Relaxed structures from a DFT study of B on N's site in Si3N4 (P63/m)

They can include metastable forms and reference structures, such as a clean host or a free molecule. Learned potentials proposed many of the starting structures, and made any amorphous part.

A periodic cell (BN47Si36, charge -2), relaxed in r2SCAN:
84
Lattice="3.8028 -6.5866 5.8122 -7.6055 0 5.8122 -3.8028 -6.5866 -5.8122" pbc="T T T"
N -2.787 -8.771 -2.164
N -6.25 -6.405 -2.165
N -2.401 -4.54 -2.209
N -1.01 -11.145 -0.739
Si -3.621 -9.264 -0.72
N -5.212 -8.572 -0.737
N -8.981 -6.814 -0.736
N -1.544 -6.723 -0.739
Si -6.214 -5.444 -0.726
Si -1.607 -5.021 -0.742
N -4.798 -4.444 -0.743
N -1.356 -1.933 -0.744
Si -0.19 -10.561 0.73
N -7.605 -8.781 0.71
B 0.002 -8.78 0.738
N -2.926 -8.698 0.726
Si -6.011 -8.116 0.741
Si -8.978 -7.734 0.742
Si -1.447 -7.726 0.728
N -6.183 -6.39 0.733
N -2.411 -4.534 0.723
Si -4.02 -3.905 0.711
N -3.801 -2.195 0.738
Si -2.211 -1.528 0.711
Si -2.448 -12.05 2.182
Si -5.408 -11.653 2.187
N -1.003 -11.154 2.196
N -3.817 -10.988 2.179
Si -3.616 -9.262 2.178
N -5.205 -8.566 2.212
N -8.991 -6.811 2.212
N -1.555 -6.727 2.196
Si -6.217 -5.443 2.187
Si 1.393 -5.409 2.178
Si -9.183 -5.086 2.178
Si -1.606 -5.027 2.182
N -7.588 -4.397 2.179
N -4.807 -4.43 2.173
N -0.002 -4.373 2.178
Si -7.352 -2.681 2.182
Si 0.219 -2.663 2.187
N -1.363 -1.947 2.173
N -6.22 -11.202 3.648
Si -0.218 -10.493 3.586
N -7.604 -8.78 3.582
N -2.731 -8.824 3.603
Si 1.592 -8.114 3.584
Si -1.373 -7.737 3.586
N -6.2 -6.371 3.648
N 1.331 -6.395 3.602
N -2.422 -4.556 3.646
Si -4.015 -3.897 3.625
N -6.537 -2.209 3.647
N -3.802 -2.194 3.588
Si -2.221 -1.527 3.624
Si -5.17 -1.159 3.626
Si -7.816 -10.493 3.688
N 0 -8.781 3.726
Si -6.015 -8.107 3.687
Si -8.982 -7.742 3.688
Si -5.376 -11.677 5.093
N -3.785 -10.986 5.086
Si -3.544 -9.269 5.071
N -5.049 -8.472 5.073
N -1.45 -6.794 5.069
Si 1.351 -5.467 5.07
Si -6.211 -5.402 5.092
Si -1.608 -5.068 5.085
N -7.605 -4.371 5.086
N -4.817 -4.369 5.076
N -0.016 -4.4 5.086
Si -7.388 -2.659 5.085
N -6.215 -11.358 6.537
N -2.72 -8.817 6.535
Si -5.967 -8.055 6.541
Si -1.371 -7.737 6.523
N 1.332 -6.406 6.534
N -6.066 -6.288 6.536
N -2.442 -4.622 6.545
N -6.584 -2.16 6.545
Si -4.023 -3.906 6.554
N -5.046 -8.462 8.007
N -1.433 -6.794 7.985
N -4.816 -4.379 8.025

A periodic cell (BN47Si36), relaxed in r2SCAN:
84
Lattice="3.8028 -6.5866 5.8122 -7.6055 0 5.8122 -3.8028 -6.5866 -5.8122" pbc="T T T"
N -2.795 -8.783 -2.163
N -6.191 -6.383 -2.189
N -2.411 -4.553 -2.215
Si -1.441 -7.714 -2.106
N -1.016 -11.207 -0.754
N -1.591 -6.69 -0.753
N -4.8 -4.412 -0.756
N -1.385 -1.954 -0.757
Si -3.642 -9.28 -0.718
N -5.225 -8.58 -0.733
N -8.973 -6.823 -0.731
Si -6.198 -5.44 -0.738
Si -1.616 -4.99 -0.741
B 0 -8.783 0.064
Si -0.185 -10.615 0.659
N -2.922 -8.709 0.734
Si -6.018 -8.104 0.741
Si -8.987 -7.747 0.743
Si -1.494 -7.705 0.661
N -6.169 -6.383 0.725
N -2.417 -4.55 0.729
Si -4.017 -3.904 0.711
N -3.802 -2.196 0.688
Si -2.215 -1.529 0.71
N -7.605 -8.782 0.801
N -1.01 -11.034 2.143
N -1.444 -6.78 2.144
Si -2.431 -12.025 2.163
Si -5.396 -11.663 2.179
N -3.813 -10.984 2.176
Si -3.628 -9.268 2.188
N -5.24 -8.582 2.223
N -8.964 -6.835 2.226
Si -6.213 -5.43 2.177
Si 1.396 -5.397 2.188
Si -9.173 -5.096 2.189
Si -1.59 -5.055 2.165
N -7.594 -4.399 2.176
N -4.812 -4.416 2.17
N 0.002 -4.379 2.177
Si -7.384 -2.681 2.163
Si 0.204 -2.668 2.178
N -1.375 -1.962 2.169
N 0 -8.783 3.507
N -6.206 -11.201 3.649
Si -0.213 -10.499 3.579
N -2.736 -8.807 3.596
Si 1.594 -8.11 3.579
Si -1.379 -7.739 3.58
N -6.208 -6.362 3.647
N 1.349 -6.4 3.595
N -2.43 -4.619 3.625
Si -4.005 -3.906 3.619
N -6.588 -2.172 3.624
N -3.803 -2.196 3.604
Si -2.221 -1.517 3.619
Si -5.182 -1.165 3.62
Si -7.809 -10.565 3.705
Si -5.96 -8.069 3.704
N -7.605 -8.782 4.13
Si -5.353 -11.689 5.094
N -3.775 -10.988 5.084
Si -3.512 -9.279 5.07
N -4.998 -8.453 5.057
N -1.419 -6.81 5.057
Si 1.328 -5.493 5.07
Si -6.213 -5.38 5.093
Si -1.61 -5.086 5.076
N -7.609 -4.364 5.084
N -4.814 -4.36 5.08
N -0.02 -4.41 5.084
Si -7.401 -2.65 5.076
N -6.207 -11.35 6.546
N -2.731 -8.803 6.54
Si -5.925 -8.028 6.471
Si -1.371 -7.742 6.524
N 1.349 -6.407 6.539
N -6.078 -6.288 6.545
N -2.44 -4.639 6.538
N -6.598 -2.154 6.538
Si -4.007 -3.91 6.554
N -5.149 -8.534 7.955
N -1.417 -6.797 7.983
N -4.809 -4.346 8.037

A periodic cell (BN47Si36, charge +2, atomic moments summing to 1.2 μB), relaxed in r2SCAN:
84
Lattice="3.8028 -6.5866 5.8122 -7.6055 0 5.8122 -3.8028 -6.5866 -5.8122" pbc="T T T"
N -2.794 -8.781 -2.161
N -6.183 -6.383 -2.176
N -2.418 -4.575 -2.192
Si -1.469 -7.701 -2.134
N -1.026 -11.146 -0.738
Si -3.642 -9.288 -0.726
N -5.207 -8.572 -0.717
N -8.988 -6.81 -0.714
N -1.534 -6.709 -0.737
Si -6.195 -5.445 -0.724
Si -1.605 -4.974 -0.72
N -4.812 -4.399 -0.738
N -1.389 -1.967 -0.739
Si -0.206 -10.72 0.703
N -2.865 -8.748 0.739
Si -6.019 -8.102 0.741
Si -8.987 -7.747 0.744
Si -1.575 -7.633 0.704
N -6.172 -6.384 0.735
N -2.427 -4.573 0.741
Si -4.021 -3.9 0.728
N -3.803 -2.195 0.704
Si -2.216 -1.532 0.728
N -7.606 -8.781 0.83
Si -2.446 -12.037 2.183
Si -5.396 -11.668 2.179
N -3.812 -10.986 2.188
N -1.023 -11.014 2.167
Si -3.619 -9.284 2.21
N -5.215 -8.575 2.215
N -8.981 -6.814 2.218
N -1.422 -6.778 2.168
Si -6.208 -5.425 2.176
Si 1.375 -5.396 2.21
Si -9.162 -5.077 2.21
Si -1.595 -5.034 2.184
N -7.591 -4.394 2.187
N -4.818 -4.405 2.184
N -0.001 -4.376 2.187
Si -7.364 -2.685 2.184
Si 0.199 -2.663 2.178
N -1.38 -1.97 2.184
N 0.001 -8.781 3.512
Si -0.211 -10.495 3.615
N -2.752 -8.788 3.619
Si 1.59 -8.109 3.614
Si -1.376 -7.74 3.616
N -6.207 -6.362 3.649
N 1.371 -6.393 3.619
N -2.435 -4.623 3.637
Si -4.01 -3.904 3.634
N -6.589 -2.163 3.637
N -3.803 -2.194 3.64
Si -2.219 -1.52 3.634
Si -5.179 -1.159 3.635
N -6.207 -11.198 3.652
Si -7.805 -10.594 3.677
Si -5.935 -8.05 3.676
N -7.606 -8.781 4.107
Si -5.345 -11.683 5.086
N -3.775 -10.989 5.095
Si -3.506 -9.293 5.091
N -5.044 -8.488 5.074
N -1.404 -6.805 5.076
Si 1.31 -5.489 5.091
Si -6.221 -5.374 5.084
Si -1.617 -5.084 5.088
N -7.607 -4.362 5.096
N -4.818 -4.377 5.097
N -0.023 -4.407 5.095
Si -7.398 -2.643 5.088
B -7.605 -8.78 5.694
Si -5.823 -7.991 6.514
Si -1.367 -7.739 6.542
N -6.142 -6.316 6.549
N -2.439 -4.634 6.548
N -6.596 -2.154 6.547
N -6.201 -11.278 6.55
N -2.748 -8.781 6.551
N 1.375 -6.401 6.551
Si -4.005 -3.908 6.555
N -5.159 -8.552 7.978
N -1.406 -6.795 7.997
N -4.817 -4.368 8.028

A periodic cell (BN47Si36, charge -1, atomic moments summing to 0.5 μB), relaxed in r2SCAN:
84
Lattice="3.8028 -6.5866 5.8122 -7.6055 0 5.8122 -3.8028 -6.5866 -5.8122" pbc="T T T"
N -2.792 -8.77 -2.165
N -6.241 -6.4 -2.168
N -2.402 -4.554 -2.205
N -1.01 -11.128 -0.739
Si -3.631 -9.263 -0.723
N -5.217 -8.572 -0.736
N -8.979 -6.818 -0.736
N -1.527 -6.732 -0.739
Si -6.213 -5.442 -0.727
Si -1.601 -5.022 -0.738
N -4.801 -4.432 -0.743
N -1.364 -1.941 -0.743
Si -0.192 -10.613 0.729
N -7.605 -8.781 0.739
B 0.001 -8.781 0.737
N -2.929 -8.698 0.727
Si -6.014 -8.111 0.739
Si -8.98 -7.739 0.739
Si -1.49 -7.699 0.729
N -6.18 -6.387 0.731
N -2.413 -4.549 0.723
Si -4.017 -3.907 0.712
N -3.802 -2.195 0.704
Si -2.212 -1.525 0.712
Si -2.45 -12.047 2.183
Si -5.406 -11.657 2.184
N -1.005 -11.135 2.196
N -3.816 -10.986 2.178
Si -3.625 -9.265 2.183
N -5.215 -8.57 2.211
N -8.983 -6.817 2.211
N -1.536 -6.734 2.196
Si -6.213 -5.439 2.184
Si 1.395 -5.4 2.182
Si -9.176 -5.093 2.182
Si -1.602 -5.026 2.183
N -7.59 -4.398 2.178
N -4.807 -4.423 2.172
N 0 -4.374 2.178
Si -7.353 -2.684 2.183
Si 0.213 -2.661 2.184
N -1.369 -1.951 2.172
N -6.219 -11.206 3.647
Si -0.214 -10.506 3.595
N -2.743 -8.814 3.607
N 0 -8.781 3.604
Si 1.602 -8.105 3.595
Si -1.386 -7.733 3.595
N -6.198 -6.368 3.647
N 1.345 -6.389 3.607
N -2.422 -4.566 3.644
Si -4.012 -3.898 3.624
N -6.546 -2.204 3.644
N -3.802 -2.194 3.588
Si -2.222 -1.525 3.624
Si -5.172 -1.161 3.624
Si -7.81 -10.505 3.679
N -7.605 -8.781 3.706
Si -6.009 -8.097 3.679
Si -8.995 -7.741 3.679
Si -5.372 -11.685 5.089
N -3.788 -10.987 5.087
Si -3.549 -9.274 5.074
N -5.067 -8.483 5.073
N -1.438 -6.797 5.069
Si 1.349 -5.461 5.074
Si -6.206 -5.395 5.088
Si -1.606 -5.069 5.085
N -7.603 -4.373 5.086
N -4.815 -4.366 5.076
N -0.015 -4.397 5.087
Si -7.389 -2.659 5.085
N -6.213 -11.359 6.539
N -2.733 -8.807 6.535
Si -5.922 -8.032 6.542
Si -1.374 -7.739 6.524
N 1.346 -6.401 6.535
N -6.067 -6.286 6.539
N -2.44 -4.625 6.543
N -6.588 -2.159 6.543
Si -4.017 -3.907 6.551
N -5.063 -8.475 8.008
N -1.426 -6.796 7.984
N -4.814 -4.37 8.024

A periodic cell (BN47Si36, charge +1, atomic moments summing to 0.6 μB), relaxed in r2SCAN:
84
Lattice="3.8028 -6.5866 5.8122 -7.6055 0 5.8122 -3.8028 -6.5866 -5.8122" pbc="T T T"
N -2.793 -8.779 -2.169
N -6.186 -6.383 -2.19
N -2.412 -4.554 -2.218
Si -1.454 -7.705 -2.123
N -1.015 -11.21 -0.758
N -1.564 -6.683 -0.76
N -4.804 -4.406 -0.757
N -1.393 -1.961 -0.75
Si -3.627 -9.279 -0.725
N -5.204 -8.573 -0.725
N -8.967 -6.826 -0.732
Si -6.194 -5.443 -0.738
Si -1.615 -4.973 -0.743
B -0.027 -8.842 -0.023
Si -0.164 -10.683 0.658
N -2.851 -8.722 0.73
Si -6.017 -8.104 0.736
Si -8.983 -7.749 0.737
Si -1.486 -7.637 0.671
N -6.17 -6.384 0.724
N -2.421 -4.554 0.728
Si -4.021 -3.903 0.711
N -3.812 -2.196 0.691
Si -2.223 -1.532 0.717
N -7.602 -8.787 0.811
N -1.005 -11.032 2.138
Si -2.428 -12.029 2.163
Si -5.389 -11.661 2.176
N -3.803 -10.979 2.175
Si -3.611 -9.27 2.191
N -5.223 -8.577 2.215
N -8.957 -6.833 2.219
N -1.425 -6.765 2.155
Si -6.209 -5.429 2.171
Si 1.377 -5.394 2.198
Si -9.163 -5.098 2.192
Si -1.593 -5.034 2.171
N -7.59 -4.398 2.179
N -4.814 -4.412 2.172
N 0 -4.369 2.176
Si -7.381 -2.686 2.17
Si 0.202 -2.658 2.173
N -1.379 -1.965 2.172
N -0.013 -8.782 3.504
N -6.2 -11.199 3.648
Si -0.213 -10.5 3.582
N -2.764 -8.777 3.614
Si 1.577 -8.112 3.6
Si -1.384 -7.73 3.596
N -6.209 -6.367 3.644
N 1.344 -6.402 3.599
N -2.43 -4.615 3.628
Si -4.007 -3.906 3.623
N -6.593 -2.162 3.622
N -3.8 -2.198 3.617
Si -2.216 -1.518 3.625
Si -5.177 -1.164 3.619
Si -7.809 -10.593 3.687
Si -5.964 -8.066 3.684
N -7.621 -8.794 4.119
Si -5.342 -11.698 5.086
N -3.772 -10.988 5.083
Si -3.525 -9.286 5.082
N -5.064 -8.49 5.08
N -1.412 -6.8 5.063
Si 1.321 -5.498 5.075
Si -6.225 -5.374 5.079
Si -1.608 -5.077 5.079
N -7.61 -4.355 5.083
N -4.817 -4.375 5.085
N -0.014 -4.405 5.087
Si -7.401 -2.639 5.076
N -6.188 -11.355 6.544
N -2.755 -8.781 6.541
Si -5.886 -7.996 6.51
Si -1.375 -7.735 6.527
N 1.353 -6.409 6.541
N -6.132 -6.302 6.542
N -2.434 -4.632 6.541
Si -4.004 -3.913 6.55
N -6.598 -2.149 6.536
N -5.171 -8.549 7.966
N -1.41 -6.794 7.985
N -4.812 -4.369 8.024

A periodic cell (BN47Si36, charge -2), relaxed in r2SCAN:
84
Lattice="3.8028 -6.5866 5.8122 -7.6055 0 5.8122 -3.8028 -6.5866 -5.8122" pbc="T T T"
N -2.792 -8.744 -2.172
N -6.197 -6.399 -2.183
N -2.413 -4.606 -2.125
N -1.125 -10.969 -0.766
Si -3.604 -9.259 -0.727
N -5.192 -8.557 -0.733
N -8.984 -6.78 -0.735
N -1.448 -6.767 -0.729
Si -6.189 -5.432 -0.737
Si -1.576 -5.046 -0.706
N -4.779 -4.427 -0.721
N -1.352 -1.942 -0.722
Si -0.327 -10.494 0.725
N -7.611 -8.776 0.723
N -0.147 -8.761 0.737
N -2.833 -8.725 0.723
Si -6.02 -8.101 0.727
Si -8.98 -7.704 0.733
Si -1.426 -7.684 0.73
N -6.175 -6.374 0.728
N -2.402 -4.591 0.749
Si -3.989 -3.914 0.725
N -3.785 -2.196 0.715
Si -2.198 -1.507 0.72
N -3.844 -10.979 2.147
Si 1.378 -5.482 2.124
Si -2.465 -12.017 2.19
N -1.113 -10.976 2.225
Si -3.608 -9.262 2.174
N -5.192 -8.554 2.176
N -8.991 -6.783 2.2
N -1.454 -6.761 2.194
Si -6.194 -5.432 2.199
Si -9.163 -5.019 2.204
Si -1.579 -5.042 2.197
N -4.784 -4.423 2.174
N 0.007 -4.382 2.205
Si -7.361 -2.679 2.202
Si 0.227 -2.676 2.182
N -1.365 -1.966 2.174
N -7.527 -4.386 2.262
N -6.257 -11.239 3.572
Si -7.83 -10.512 3.636
Si -0.191 -10.507 3.618
N -2.764 -8.757 3.605
N 0.019 -8.782 3.62
Si 1.616 -8.09 3.618
Si -8.978 -7.734 3.645
Si -1.365 -7.744 3.614
N -6.187 -6.383 3.636
N 1.366 -6.382 3.628
N -2.432 -4.6 3.64
Si -4.021 -3.911 3.638
N -3.798 -2.198 3.616
Si -2.21 -1.527 3.624
Si -5.167 -1.142 3.638
N -7.599 -8.787 3.657
Si -6.003 -8.097 3.651
N -6.552 -2.166 3.651
N -3.726 -10.98 4.983
N -5.112 -8.53 5.037
Si -5.368 -11.608 5.055
Si -3.563 -9.27 5.058
N -1.411 -6.8 5.079
Si -6.224 -5.484 5.14
Si 1.332 -5.431 5.061
Si -1.617 -5.074 5.082
N -7.594 -4.383 5.105
N -4.834 -4.403 5.078
N -0.042 -4.386 5.093
Si -7.377 -2.675 5.091
B -6.129 -10.828 6.537
Si -6.026 -8.761 6.542
N -2.755 -8.795 6.533
Si -1.374 -7.758 6.529
N -6.227 -6.421 6.538
N 1.386 -6.373 6.535
N -2.462 -4.636 6.517
Si -4.04 -3.91 6.537
N -6.577 -2.155 6.546
N -5.103 -8.514 8.041
N -1.396 -6.803 7.975
Si -1.625 -5.08 7.962
N -4.842 -4.4 7.986

A periodic cell (BN47Si36), relaxed in r2SCAN:
84
Lattice="3.8028 -6.5866 5.8122 -7.6055 0 5.8122 -3.8028 -6.5866 -5.8122" pbc="T T T"
N -2.79 -8.752 -2.17
N -6.176 -6.385 -2.183
N -2.405 -4.595 -2.107
N -1.087 -10.955 -0.747
Si -3.599 -9.268 -0.727
N -5.178 -8.555 -0.724
N -8.983 -6.801 -0.749
N -1.433 -6.766 -0.721
Si -6.179 -5.433 -0.732
Si -1.577 -5.043 -0.682
N -4.783 -4.418 -0.718
N -1.367 -1.969 -0.729
Si -0.344 -10.367 0.727
N -7.6 -8.77 0.729
N -2.796 -8.758 0.73
N -0.055 -8.675 0.738
Si -6.01 -8.101 0.728
Si -8.971 -7.717 0.729
Si -1.44 -7.677 0.739
N -6.179 -6.374 0.73
Si -3.988 -3.909 0.73
N -3.792 -2.195 0.716
Si -2.202 -1.516 0.724
N -2.401 -4.589 0.76
Si -2.441 -12.018 2.183
N -3.822 -10.982 2.151
N -1.084 -10.951 2.204
Si -3.603 -9.268 2.183
N -5.185 -8.562 2.183
N -8.989 -6.802 2.209
N -1.439 -6.759 2.198
Si -6.177 -5.438 2.193
Si 1.398 -5.421 2.181
Si -1.578 -5.037 2.204
N -4.788 -4.414 2.179
N 0.018 -4.382 2.191
Si -7.382 -2.673 2.182
Si 0.224 -2.663 2.18
N -1.366 -1.971 2.176
Si -9.125 -5.067 2.287
N -7.534 -4.386 2.251
N -6.232 -11.223 3.551
Si -7.807 -10.508 3.636
Si -0.192 -10.503 3.63
N -0.006 -8.78 3.626
N -2.802 -8.734 3.629
Si -6.018 -8.121 3.64
Si 1.588 -8.119 3.632
Si -1.386 -7.738 3.628
N -6.162 -6.393 3.648
N 1.422 -6.39 3.623
N -2.421 -4.594 3.642
Si -4.003 -3.902 3.632
N -3.793 -2.191 3.616
N -6.591 -2.147 3.629
Si -2.201 -1.52 3.629
Si -5.174 -1.157 3.614
N -7.606 -8.787 3.657
Si -8.988 -7.748 3.657
Si -5.327 -11.656 4.972
N -3.737 -10.971 5.013
Si -3.583 -9.26 5.082
N -5.204 -8.614 5.107
N -1.404 -6.794 5.08
Si -6.207 -5.421 5.088
Si 1.362 -5.436 5.076
Si -1.601 -5.071 5.077
N -7.586 -4.382 5.111
N -4.823 -4.384 5.078
N -0.016 -4.396 5.085
Si -7.382 -2.661 5.088
B -6.211 -11.095 6.537
N -2.784 -8.757 6.536
Si -6.039 -8.091 6.543
Si -1.37 -7.749 6.525
N -6.155 -6.367 6.54
N 1.414 -6.378 6.536
N -2.448 -4.623 6.507
Si -4.017 -3.896 6.535
N -6.579 -2.146 6.54
Si -1.604 -5.079 7.936
N -5.198 -8.604 7.978
N -1.393 -6.799 7.97
N -4.821 -4.39 7.989

A periodic cell (BN47Si36, charge +2), relaxed in r2SCAN:
84
Lattice="3.8028 -6.5866 5.8122 -7.6055 0 5.8122 -3.8028 -6.5866 -5.8122" pbc="T T T"
N -6.201 -6.377 -2.166
N -2.435 -4.663 -2.243
N -2.771 -8.818 -2.15
Si -1.388 -7.792 -2.087
Si -1.606 -5.037 -0.758
N -1.06 -11.008 -0.745
Si -3.599 -9.32 -0.743
N -5.129 -8.536 -0.702
N -1.461 -6.767 -0.702
Si -6.195 -5.412 -0.736
N -4.794 -4.395 -0.745
N -1.375 -2.004 -0.709
N -9.214 -6.73 -0.484
B -9.63 -5.509 0.206
Si -0.975 -10.11 0.708
N -2.57 -8.962 0.729
N -0.024 -8.725 0.735
Si -6.002 -8.093 0.72
N -6.201 -6.368 0.711
N -2.427 -4.589 0.707
Si -4.011 -3.896 0.72
Si -2.2 -1.543 0.746
N -7.57 -8.814 0.761
Si -1.347 -7.603 0.755
N -3.797 -2.185 0.756
Si -8.983 -7.843 0.853
Si -5.391 -11.628 2.1
Si -2.452 -12.061 2.186
N -3.796 -10.969 2.16
N -1.072 -10.985 2.16
Si -3.566 -9.272 2.211
N -5.115 -8.512 2.154
N -1.423 -6.741 2.204
Si 1.375 -5.465 2.16
Si -6.2 -5.434 2.175
Si -9.162 -5.235 2.157
Si -1.614 -5.014 2.172
N -7.596 -4.413 2.176
N -4.829 -4.374 2.177
N -0.002 -4.422 2.186
Si -7.377 -2.694 2.213
Si 0.203 -2.711 2.21
N -1.377 -1.986 2.213
N -8.916 -6.925 2.301
N -6.234 -10.998 3.423
Si -7.871 -10.493 3.588
Si -0.191 -10.513 3.592
N 0.011 -8.795 3.607
N -2.757 -8.667 3.616
Si 1.61 -8.15 3.64
Si -6.03 -8.115 3.584
Si -1.32 -7.705 3.644
N -6.142 -6.408 3.637
N 1.418 -6.426 3.609
N -2.448 -4.562 3.619
Si -4.043 -3.852 3.641
N -7.604 -8.8 3.719
N -6.599 -2.138 3.672
N -3.84 -2.115 3.724
Si -2.213 -1.513 3.658
Si -5.24 -1.051 3.734
Si -5.363 -10.716 4.839
N -3.673 -10.845 4.996
Si -1.614 -5.074 5.046
Si -3.403 -9.172 5.104
N -5.222 -8.823 5.073
N -1.374 -6.789 5.101
Si 1.349 -5.502 5.061
Si -6.216 -5.44 5.074
N -7.602 -4.413 5.072
N -4.84 -4.399 5.078
N -0.009 -4.429 5.08
Si -7.388 -2.695 5.117
N -6.162 -6.433 6.507
N 1.396 -6.406 6.54
N -2.435 -4.64 6.478
Si -4.009 -3.94 6.523
N -2.766 -8.682 6.591
Si -6.015 -8.148 6.568
Si -1.335 -7.698 6.595
N -6.587 -2.241 6.588
N -5.186 -8.627 7.986
N -1.405 -6.745 8.049
N -4.844 -4.436 7.964

A periodic cell (BN47Si36, charge +4), relaxed in r2SCAN:
84
Lattice="3.8028 -6.5866 5.8122 -7.6055 0 5.8122 -3.8028 -6.5866 -5.8122" pbc="T T T"
N -2.789 -8.808 -2.174
N -6.207 -6.406 -2.159
N -2.471 -4.588 -2.188
Si -1.423 -7.775 -2.15
Si -3.603 -9.324 -0.754
N -1.07 -11.002 -0.707
N -5.138 -8.548 -0.7
N -9.063 -6.841 -0.718
N -1.498 -6.758 -0.742
Si -6.087 -5.506 -0.727
Si -1.616 -5.029 -0.711
N -4.811 -4.399 -0.731
N -1.399 -1.993 -0.732
Si -1.008 -10.082 0.725
N -2.598 -8.978 0.737
N -7.61 -8.796 0.74
N -0.054 -8.701 0.721
Si -6.019 -8.15 0.729
Si -9.011 -7.815 0.729
Si -1.386 -7.594 0.737
N -6.194 -6.399 0.733
N -2.429 -4.581 0.732
B -8.148 -4.522 0.731
Si -4.002 -3.887 0.729
N -3.814 -2.189 0.728
Si -2.214 -1.539 0.734
N -7.606 -4.399 2.05
Si -2.461 -12.078 2.192
Si -5.425 -11.671 2.164
N -1.079 -10.994 2.168
Si -3.608 -9.31 2.214
N -5.153 -8.552 2.175
N -9.08 -6.84 2.178
N -1.497 -6.75 2.2
Si -6.084 -5.502 2.194
Si 1.366 -5.435 2.182
Si -1.612 -5.019 2.199
N -4.806 -4.401 2.185
N -0.011 -4.402 2.175
Si 0.198 -2.696 2.177
N -1.376 -1.979 2.188
N -3.828 -11.011 2.265
Si -9.247 -5.187 2.305
N -6.271 -11.193 3.635
Si -7.873 -10.49 3.648
Si -0.255 -10.461 3.603
N -7.629 -8.779 3.647
N -2.786 -8.777 3.634
N -0.036 -8.768 3.602
Si -6.038 -8.123 3.622
Si 1.561 -8.12 3.64
Si -1.395 -7.713 3.636
N -6.216 -6.393 3.632
N 1.396 -6.406 3.62
N -6.6 -2.186 3.636
Si -2.198 -1.557 3.643
Si -5.18 -1.194 3.61
N -2.429 -4.582 3.654
Si -4.012 -3.912 3.661
N -3.8 -2.2 3.657
Si -5.442 -11.777 4.96
N -7.626 -4.4 5.004
Si -3.591 -9.109 5.08
N -5.217 -8.59 5.091
N -1.443 -6.792 5.089
Si 1.341 -5.497 5.078
Si -6.235 -5.426 5.088
Si -1.62 -5.071 5.095
N -4.838 -4.417 5.093
N -0.016 -4.43 5.113
Si -7.424 -2.685 5.088
N -3.806 -10.982 5.221
N -2.796 -8.737 6.544
Si -6.051 -8.088 6.536
Si -1.36 -7.722 6.537
N -6.232 -6.38 6.533
N 1.373 -6.407 6.548
N -2.439 -4.608 6.549
N -6.606 -2.212 6.532
Si -4.034 -3.934 6.551
Si -3.6 -9.115 8.007
N -5.226 -8.602 7.975
N -1.429 -6.8 8.004
N -4.836 -4.423 8.005

A periodic cell (BN47Si36, charge -1, atomic moments summing to 0.4 μB), relaxed in r2SCAN:
84
Lattice="3.8028 -6.5866 5.8122 -7.6055 0 5.8122 -3.8028 -6.5866 -5.8122" pbc="T T T"
N -2.793 -8.749 -2.172
N -6.178 -6.394 -2.188
N -2.415 -4.614 -2.115
N -1.127 -10.925 -0.756
N -8.946 -6.82 -0.761
Si -3.6 -9.271 -0.728
N -5.183 -8.561 -0.73
N -1.428 -6.777 -0.722
Si -6.193 -5.433 -0.739
Si -1.583 -5.056 -0.694
N -4.788 -4.424 -0.722
N -1.363 -1.961 -0.727
Si -0.313 -10.42 0.729
N -7.602 -8.784 0.724
N -2.816 -8.745 0.729
N -0.068 -8.699 0.741
Si -6.015 -8.105 0.725
Si -8.969 -7.712 0.728
Si -1.436 -7.694 0.737
N -6.18 -6.378 0.725
Si -3.993 -3.92 0.725
N -3.79 -2.203 0.713
Si -2.202 -1.512 0.722
N -2.406 -4.602 0.755
N -3.84 -10.99 2.143
Si -2.448 -12.012 2.185
N -1.123 -10.922 2.216
Si -3.604 -9.277 2.181
N -5.187 -8.563 2.179
N -8.951 -6.819 2.217
N -1.44 -6.768 2.197
Si -6.2 -5.438 2.188
Si 1.39 -5.435 2.175
Si -9.16 -5.075 2.24
Si -1.58 -5.049 2.199
N -4.793 -4.429 2.174
N 0.013 -4.384 2.191
Si -7.393 -2.684 2.183
Si 0.227 -2.665 2.178
N -1.366 -1.975 2.172
N -7.548 -4.392 2.261
N -6.248 -11.255 3.559
Si -7.811 -10.52 3.646
Si -0.195 -10.508 3.62
N 0.003 -8.783 3.631
N -2.801 -8.743 3.626
Si -6.011 -8.118 3.64
Si 1.594 -8.108 3.632
Si -1.385 -7.75 3.625
N -6.176 -6.393 3.641
N 1.4 -6.384 3.63
N -2.429 -4.613 3.639
Si -4.011 -3.919 3.629
N -6.582 -2.167 3.63
N -3.789 -2.213 3.603
Si -2.204 -1.527 3.624
Si -5.166 -1.172 3.615
N -7.594 -8.802 3.662
Si -8.972 -7.759 3.655
Si -5.36 -11.667 5.017
N -3.747 -10.981 4.992
Si -3.593 -9.274 5.078
N -5.172 -8.554 5.091
N -1.41 -6.806 5.08
Si -6.22 -5.44 5.092
Si 1.353 -5.425 5.077
Si -1.611 -5.084 5.08
N -7.593 -4.386 5.117
N -4.83 -4.402 5.078
N -0.035 -4.397 5.087
Si -7.381 -2.667 5.087
B -6.228 -11.116 6.534
N -2.779 -8.784 6.534
Si -6.043 -8.142 6.543
Si -1.377 -7.766 6.524
N -6.182 -6.391 6.541
N 1.407 -6.376 6.536
N -2.46 -4.645 6.511
Si -4.025 -3.907 6.536
N -6.575 -2.153 6.539
Si -1.617 -5.097 7.947
N -5.167 -8.541 7.996
N -1.393 -6.817 7.967
N -4.829 -4.4 7.988
